Crystal record: Hf3Co2Li3 (P-62m)

This crystal was modelled from Hf3Co2Cu3 (P-62m) by replacing Cu by Li.

How was it computed?
We optimised the atoms and lattice with plane-wave r2SCAN in VASP, keeping the symmetry. We then ran the hybrid HSE06 (VASP) on the result. For comparison we relaxed it with PBEsol (VASP) and the machine-learned potential SevenNet-0.

Computing times, on virtual CPUs of a shared Intel Xeon server
Method | k-points | One run
r2SCAN (VASP) | 7×7×12 | 4.9 min on 4 CPUs
PBEsol (VASP) | 7×7×12 | 4 min on 1 CPU
MS-B86bl (VASP) | 7×7×12 | 3.6 min on 6 CPUs
HSE06 (VASP) | 6×6×10 | 19 min on 16 CPUs
SevenNet-0 | n/a | under 1 s on 1 CPU
One run is the wall time to compute the 8-atom cell from scratch, at fixed geometry with those k-points, plus any analysis of its bands, orbitals and charges, which differs between methods. HSE06 (VASP) takes its exact exchange from every second k-point along each axis.

The properties listed below are for a state with no moment on Co. HSE06 tends to make a metal's bands too wide and its moments too large, so a GGA is often nearer to measurement. The density of states is a broadened average over interpolated bands, and can be 20% or more from the value at the Fermi level itself.

Where are the atoms?
The crystal is hexagonal, P-62m (No. 189), with a = 7.041 Å, c = 3.110 Å. Its sites are Co 2d (1/3, 2/3, 1/2); Li 3g (0, 0.7886, 1/2); Hf 3f (0, 0.4454, 0).

What does the calculation predict?
Formation energy (eV/atom): r2SCAN gives 0.010, PBEsol gives −0.053, SevenNet-0 gives −0.049
Volume per atom (Å³): r2SCAN gives 16.69, PBEsol gives 16.31, SevenNet-0 gives 16.90
Bulk modulus (GPa): SevenNet-0 gives 84
Density of states at E_F (states/eV per atom): r2SCAN gives 0.75, HSE06 gives 0.54, PBEsol gives 0.78

It has no band gap in r2SCAN, and the states at the Fermi level are mainly Co d and Hf d. It has none in HSE06 either.

What is known of its stability?
At 0 K, SevenNet-0 finds no imaginary vibration in a supercell of 16 atoms.